EuIr2Pb2 (P4/nmm)

The starting structure is that of SmPt2Ge2 (Pmn21), with Sm replaced by Eu, Ge replaced by Pb, and Pt replaced by Ir.

VASP relaxed the atoms and the lattice in PBE+U, with PBE PAW potentials (Eu, Ir, Pb_d), a 520 eV cutoff, Gaussian smearing of 0.1 eV, U = 6 eV on Eu f and 6×2×6 k-points along the computed cell's own vectors. The spins are collinear and spin–orbit coupling is left out, so no moment has an orbital part. An atom's moment is the part within a sphere round it, so the atoms' moments needn't add up to the cell's. In a test, a search of spin orders like the one below ended with antiparallel spins for three in four known antiferromagnets, and with parallel ones for seven in eight ferromagnets.

Computing times, on virtual CPUs of a shared Intel Xeon server
Method | k-points | Work | Runs | Total CPU time
PBE+U (VASP) | 6×2×6 | 1 cell of 10 atoms, relaxed | 7 | 42 h
A total includes any relaxation, mostly from another method's geometry, and further runs for band edges, spin states, other properties or references, whose cells and meshes can differ.

The PBE+U formation energy is against the pure elements, each relaxed by the same method, and has no fitted corrections. In a test on known compounds, such values lay typically 0.05 eV per atom from measured enthalpies, and over 0.18 in one case of ten. It doesn't show whether the crystal is stable against other compounds.

The crystal is tetragonal, P4/nmm (No. 129, origin choice 1), with a = 4.646 Å, c = 11.290 Å. These and the sites are of the conventional cell, and the computed one has 10 atoms.

Element | Site | Position | Spin moment in PBE+U (μB)
Eu | 2c | 0, 1/2, 0.2378 | 6.74
Ir | 2c | 1/2, 0, 0.3670 | −0.02
Ir | 2a | 0, 0, 0 | −0.03
Pb | 2c | 1/2, 0, 0.1287 | 0.00
Pb | 2b | 0, 0, 1/2 | 0.00

Net spin moment of the 10-atom cell: PBE+U gives 14.17 μB
Formation energy: PBE+U gives −0.035 eV/atom
Volume: PBE+U gives 24.36 Å³ per atom

In PBE+U the state given has parallel spins, and no gap or one of under 0.1 eV. Its spins started with sizes of 7 μB on Eu. The crystal was first relaxed from a start with parallel spins, and two other patterns of signs were then tried at that geometry. The first state is the one given. The nearest other had antiparallel spins that cancel, and lay within 1 meV per atom of Eu of it, above or below. So small a difference leaves the true order open. The relaxation kept the symmetry of the atoms and their starting spins. Any distortions of under 0.02 Å were then averaged out. The crystal started in the space group Pmn21 and ended in P4/nmm.